Relaxed structures: Y2IrSi

In Y2IrSi, one Ir atom in 7 was replaced by Ag, Pt or Au. All runs used one cell of 28 atoms, in which the atoms and the lattice relaxed.

Y2IrSi (C2), relaxed in r2SCAN:
{"group": "C2", "cell": {"a": 4.199, "b": 10.628, "c": 3.941, "beta": 90.03}, "sites": [["Ir", "2a", 0, 0.7173, 0], ["Si", "2b", 0, 0.5777, 0.5], ["Y", "2a", 0, 0.9998, 0], ["Y", "2b", 0, 0.2824, 0.5]]}

Y2IrSi (C2), relaxed in PBEsol:
{"group": "C2", "cell": {"a": 4.129, "b": 10.479, "c": 3.936, "beta": 90.05}, "sites": [["Ir", "2a", 0, 0.7176, 0], ["Si", "2b", 0, 0.5763, 0.5], ["Y", "2a", 0, 0, 0], ["Y", "2b", 0, 0.2834, 0.5]]}

Y2IrSi (C2), relaxed in HSE06:
{"group": "C2", "cell": {"a": 4.239, "b": 10.777, "c": 3.844, "beta": 90.05}, "sites": [["Ir", "2a", 0, 0.7187, 0], ["Si", "2b", 0, 0.5786, 0.5], ["Y", "2a", 0, 0.9989, 0], ["Y", "2b", 0, 0.2811, 0.5]]}

Ag substituting for Ir in Y2IrSi (C2), 1 in 7, relaxed in r2SCAN:
28
Lattice="4.0497 -6.1974 -5.2989 4.0497 -6.1974 5.2989 -4.0556 -8.2672 0" pbc="T T T"
Y 2.117 -12.367 -3.009
Y 1.926 -8.296 -3.009
Ag 4.05 -6.197 -2.368
Ir 0.006 -10.395 -2.267
Ir 4.038 -10.267 -2.267
Si 2.083 -14.476 -0.759
Si -2.001 -10.326 -0.819
Si 2.022 -10.331 -0.82
Si 6.045 -10.336 -0.819
Si 1.96 -6.187 -0.759
Y 4.051 -16.566 0.004
Y 0.011 -12.429 0.003
Y 4.045 -12.407 0
Y -0.001 -8.255 0
Y 4.033 -8.233 0.003
Y -0.007 -4.096 0.004
Y 2.053 -14.456 2.297
Y -1.946 -10.367 2.29
Y 2.022 -10.331 2.298
Y 5.99 -10.295 2.29
Y 1.991 -6.206 2.297
Ir -0.016 -12.397 3.026
Ir 4.029 -12.381 2.995
Ir 0.015 -8.281 2.995
Ir 4.059 -8.265 3.026
Si 2.032 -12.385 4.486
Si 2.011 -8.277 4.486
Y 4.05 -6.197 5.154

Ag substituting for Ir in Y2IrSi (C2), 1 in 7, relaxed in PBEsol:
28
Lattice="4.0243 -6.1087 -5.2397 4.0243 -6.1087 5.2397 -4.0284 -8.1477 0" pbc="T T T"
Y 2.103 -12.185 -2.987
Y 1.918 -8.18 -2.987
Ir 0.006 -10.247 -2.257
Ir 4.015 -10.118 -2.257
Ag 4.024 -6.109 -2.329
Si -1.988 -10.181 -0.795
Si 2.01 -10.183 -0.795
Si 6.008 -10.184 -0.795
Si 2.064 -14.266 -0.748
Si 1.956 -6.099 -0.748
Y 4.024 -16.325 0.003
Y 0.014 -12.243 0.012
Y 4.018 -12.226 0.002
Y 0.002 -8.139 0.002
Y 4.006 -8.122 0.012
Y -0.004 -4.04 0.003
Y 2.044 -14.256 2.264
Y -1.936 -10.22 2.253
Y 2.01 -10.183 2.265
Y 5.956 -10.146 2.253
Y 1.976 -6.109 2.264
Ir -0.009 -12.23 2.989
Ir 4.011 -12.203 2.957
Ir 0.009 -8.162 2.957
Ir 4.029 -8.135 2.989
Si 2.026 -12.207 4.447
Si 1.994 -8.158 4.447
Y 4.024 -6.109 5.105

Ag substituting for Ir in Y2IrSi (C2), 1 in 7, relaxed in HSE06:
28
Lattice="4.0257 -6.1852 -5.3242 4.0257 -6.1852 5.3242 -4.0386 -8.2554 0" pbc="T T T"
Y 2.119 -12.361 -3.02
Y 1.893 -8.264 -3.02
Ag 4.026 -6.185 -2.371
Ir 0.005 -10.389 -2.265
Ir 4.008 -10.237 -2.265
Si 2.083 -14.455 -0.763
Si -1.991 -10.307 -0.837
Si 2.006 -10.313 -0.837
Si 6.004 -10.319 -0.837
Si 1.93 -6.17 -0.763
Y 4.027 -16.542 0.01
Y 0.008 -12.413 -0.001
Y 4.02 -12.39 0
Y -0.007 -8.236 0
Y 4.005 -8.213 -0.001
Y -0.014 -4.084 0.01
Y 2.038 -14.424 2.308
Y -1.927 -10.347 2.302
Y 2.006 -10.313 2.31
Y 5.94 -10.279 2.302
Y 1.975 -6.202 2.308
Ir -0.027 -12.372 3.045
Ir 3.985 -12.352 2.999
Ir 0.028 -8.274 2.999
Ir 4.04 -8.254 3.045
Si 2.011 -12.364 4.512
Si 2.002 -8.262 4.512
Y 4.026 -6.185 5.176

Pt substituting for Ir in Y2IrSi (C2), 1 in 7, relaxed in r2SCAN:
28
Lattice="3.9956 -6.2455 -5.2902 3.9956 -6.2455 5.2902 -4.0033 -8.3324 0" pbc="T T T"
Y 2.023 -12.492 -3.001
Y 1.965 -8.332 -3.001
Y 1.968 -4.163 -3
Ir -0.007 -10.433 -2.284
Ir 3.995 -10.39 -2.284
Pt 3.996 -6.246 -2.328
Si 2.014 -14.581 -0.798
Si -1.998 -10.414 -0.821
Si 1.994 -10.412 -0.828
Si 5.986 -10.41 -0.821
Si 1.974 -6.243 -0.798
Y 3.988 -16.665 0
Y 0 -12.506 -0.003
Y 3.982 -12.499 -0.009
Y 0.006 -8.325 -0.009
Y 3.988 -8.317 -0.003
Y 0 -4.158 0
Y 1.994 -14.579 2.298
Y -1.976 -10.415 2.29
Y 1.994 -10.412 2.296
Y 1.994 -6.244 2.298
Ir -0.005 -12.492 3.011
Ir 3.975 -12.49 2.998
Ir 0.013 -8.333 2.998
Ir 3.993 -8.332 3.011
Si 1.991 -12.492 4.481
Si 1.997 -8.331 4.481
Y 3.996 -6.246 5.263

Pt substituting for Ir in Y2IrSi (C2), 1 in 7, relaxed in PBEsol:
28
Lattice="3.976 -6.1506 -5.2276 3.976 -6.1506 5.2276 -3.9836 -8.2057 0" pbc="T T T"
Y 2.013 -12.296 -2.974
Y 1.956 -8.211 -2.974
Ir -0.006 -10.274 -2.266
Ir 3.975 -10.232 -2.266
Pt 3.976 -6.151 -2.294
Si 2 -14.358 -0.779
Si -1.987 -10.254 -0.795
Si 1.984 -10.253 -0.802
Si 5.956 -10.253 -0.795
Si 1.968 -6.148 -0.779
Y 3.968 -16.412 -0.003
Y 0 -12.313 0.001
Y 3.964 -12.308 -0.007
Y 0.004 -8.199 -0.007
Y 3.968 -8.194 0.001
Y 0 -4.095 -0.003
Y 1.987 -14.358 2.262
Y -1.967 -10.262 2.254
Y 1.984 -10.253 2.26
Y 5.936 -10.245 2.254
Y 1.982 -6.149 2.262
Ir -0.005 -12.306 2.969
Ir 3.962 -12.3 2.956
Ir 0.006 -8.207 2.956
Ir 3.974 -8.201 2.969
Si 1.985 -12.302 4.439
Si 1.984 -8.205 4.439
Y 3.976 -6.151 5.202

Pt substituting for Ir in Y2IrSi (C2), 1 in 7, relaxed in HSE06:
28
Lattice="3.8766 -6.3215 -5.3923 3.8766 -6.3215 5.3923 -3.8721 -8.4262 0" pbc="T T T"
Y 2.008 -12.7 -3.039
Y 1.873 -8.369 -3.039
Ir 0.098 -10.583 -2.352
Ir 3.783 -10.486 -2.352
Pt 3.877 -6.321 -2.387
Si 2.013 -14.788 -0.861
Si -1.924 -10.553 -0.911
Si 5.805 -10.516 -0.911
Si 1.869 -6.281 -0.861
Si 5.792 -14.713 -0.767
Si 1.941 -10.535 -0.765
Si -1.911 -6.356 -0.767
Y 3.91 -16.901 0.022
Y 0.032 -12.667 -0.018
Y 3.857 -12.621 0.026
Y 0.024 -8.448 0.026
Y 3.849 -8.402 -0.018
Y -0.029 -4.169 0.022
Y -1.886 -10.588 2.341
Y 5.767 -10.481 2.341
Y 1.958 -14.858 2.35
Y 1.941 -10.535 2.359
Y 1.924 -6.211 2.35
Ir 0.104 -12.668 3.044
Ir 3.795 -12.636 3.047
Ir 0.086 -8.434 3.047
Ir 3.777 -8.401 3.044
Y 3.877 -6.321 5.368

Au substituting for Ir in Y2IrSi (C2), 1 in 7, relaxed in r2SCAN:
28
Lattice="4.0447 -6.2083 -5.2891 4.0447 -6.2083 5.2891 -4.0504 -8.2815 0" pbc="T T T"
Y 2.092 -12.403 -3.004
Y 1.947 -8.295 -3.004
Au 4.045 -6.208 -2.393
Ir 0.002 -10.397 -2.264
Ir 4.037 -10.301 -2.264
Si 2.068 -14.497 -0.76
Si 6.043 -10.351 -0.818
Si -2.004 -10.347 -0.818
Si 2.02 -10.349 -0.826
Si 1.971 -6.201 -0.76
Y 4.043 -16.582 -0.002
Y 0.007 -12.447 0.004
Y 4.035 -12.426 -0.009
Y 0.004 -8.272 -0.009
Y 4.032 -8.251 0.004
Y -0.004 -4.116 -0.002
Y 2.042 -14.481 2.296
Y -1.963 -10.369 2.287
Y 2.02 -10.349 2.293
Y 6.002 -10.329 2.287
Y 1.997 -6.218 2.296
Ir -0.015 -12.416 3.025
Ir 4.024 -12.406 2.999
Ir 0.015 -8.292 2.999
Ir 4.054 -8.282 3.025
Si 2.023 -12.409 4.479
Si 2.016 -8.289 4.479
Y 4.045 -6.208 5.184

Au substituting for Ir in Y2IrSi (C2), 1 in 7, relaxed in PBEsol:
28
Lattice="4.0179 -6.1165 -5.233 4.0179 -6.1165 5.233 -4.0222 -8.1582 0" pbc="T T T"
Y 2.078 -12.213 -2.983
Y 1.936 -8.178 -2.983
Au 4.018 -6.116 -2.351
Ir 0.002 -10.245 -2.255
Ir 4.011 -10.146 -2.255
Si -1.991 -10.195 -0.794
Si 2.007 -10.196 -0.799
Si 6.004 -10.196 -0.794
Si 2.05 -14.282 -0.748
Si 1.963 -6.11 -0.748
Y 4.015 -16.335 -0.003
Y 0.01 -12.255 0.013
Y 4.008 -12.24 -0.006
Y 0.005 -8.151 -0.006
Y 4.004 -8.136 0.013
Y -0.002 -4.056 -0.003
Y 2.032 -14.273 2.263
Y -1.952 -10.22 2.252
Y 2.007 -10.196 2.261
Y 5.966 -10.171 2.252
Y 1.981 -6.118 2.263
Ir -0.009 -12.24 2.986
Ir 4.004 -12.222 2.96
Ir 0.01 -8.169 2.96
Ir 4.023 -8.151 2.986
Si 2.016 -12.225 4.442
Si 1.998 -8.166 4.442
Y 4.018 -6.116 5.133

Au substituting for Ir in Y2IrSi (C2), 1 in 7, relaxed in HSE06:
28
Lattice="4.0211 -6.1987 -5.3067 4.0211 -6.1987 5.3067 -4.0333 -8.273 0" pbc="T T T"
Y 2.088 -12.401 -3.015
Y 1.921 -8.269 -3.015
Au 4.021 -6.199 -2.387
Ir -0.002 -10.391 -2.262
Ir 4.011 -10.279 -2.262
Si 2.063 -14.481 -0.766
Si -1.996 -10.332 -0.832
Si 2.004 -10.335 -0.843
Si 6.005 -10.338 -0.832
Si 1.946 -6.189 -0.766
Y 4.018 -16.561 0.003
Y 0.003 -12.434 0.001
Y 4.009 -12.414 -0.011
Y 0 -8.257 -0.011
Y 4.006 -8.237 0.001
Y -0.009 -4.11 0.003
Y 2.026 -14.454 2.304
Y -1.947 -10.349 2.294
Y 2.004 -10.335 2.3
Y 5.956 -10.321 2.294
Y 1.983 -6.217 2.304
Ir -0.026 -12.396 3.04
Ir 3.981 -12.384 3.003
Ir 0.028 -8.286 3.003
Ir 4.035 -8.275 3.04
Si 2 -12.392 4.498
Si 2.009 -8.279 4.498
Y 4.021 -6.199 5.204
